Crystal record: Hf2TaPtS8 (P3m1)

Hf2TaPtS8 was built from Hf2TaSnS8 (P3m1; itself made from HfS2 by substitution) by replacing Sn by Zr, then replacing Zr by Pt.

How was it computed?
Structure relaxed by r2SCAN+rVV10 in our DFT code. Relaxed separately: rVV10 (our DFT code) and vdW-DF2 (VASP).

Computing times, on virtual CPUs of a shared AMD EPYC server
Method | k-points | One run
r2SCAN+rVV10 (our DFT code) | 10×10×2 | 1.7 min on 1 CPU
rVV10 (our DFT code) | 10×10×2 | 62 s on 1 CPU
vdW-DF2 (VASP) | 10×10×2 | not given
r2SCAN (our DFT code) | 10×10×2 | 93 s on 1 CPU
HSE06 (our DFT code) | 10×10×2 | 1.7 min on 8 CPUs
One run is the wall time to compute the 12-atom cell from scratch, at fixed geometry with those k-points, plus any analysis of its bands, orbitals and charges, which differs between methods.

The formation energy's elemental references include the S8 molecule. vdW-DF2 is the second nonlocal van der Waals functional, made for molecules. The density of states is a broadened average over interpolated bands, and can be 20% or more from the value at the Fermi level itself.

What does the calculation predict?
Property | r2SCAN+rVV10 | rVV10 | vdW-DF2
Formation energy (eV/atom) | −1.363 | −1.230 | −1.277
Volume per atom (Å³) | 20.78 | 21.23 | 23.02
Bulk modulus (GPa) | 43 | 44 | n/a
Density of states within 0.4 eV of E_F (states/eV per atom) | 0.21 | 0.23 | 0.25
Shear modulus (GPa) | 30 | 28 | n/a
Highest phonon at Γ (cm⁻¹) | n/a | 333 | n/a

It has no band gap in r2SCAN+rVV10. It has none in HSE06 either.

What is known of its stability?
At 0 K, rVV10 finds no imaginary vibration at the zone centre.

Where are the atoms?
data_Hf2TaPtS8
_symmetry_space_group_name_H-M 'P3m1'
_symmetry_Int_Tables_number 156
_cell_length_a 3.542
_cell_length_b 3.542
_cell_length_c 22.952
_cell_angle_alpha 90
_cell_angle_beta 90
_cell_angle_gamma 120
loop_
_atom_site_label
_atom_site_fract_x
_atom_site_fract_y
_atom_site_fract_z
S1 0.6667 0.3333 0.1927
S2 0.3333 0.6667 0.0626
S3 0.6667 0.3333 0.4483
S4 0.3333 0.6667 0.3215
S5 0.6667 0.3333 0.6798
S6 0.3333 0.6667 0.5557
S7 0.6667 0.3333 0.9339
S8 0.3333 0.6667 0.8054
Pt1 0 0 0.5021
Hf1 0 0 0.9983
Hf2 0 0 0.2571
Ta1 0 0 0.7426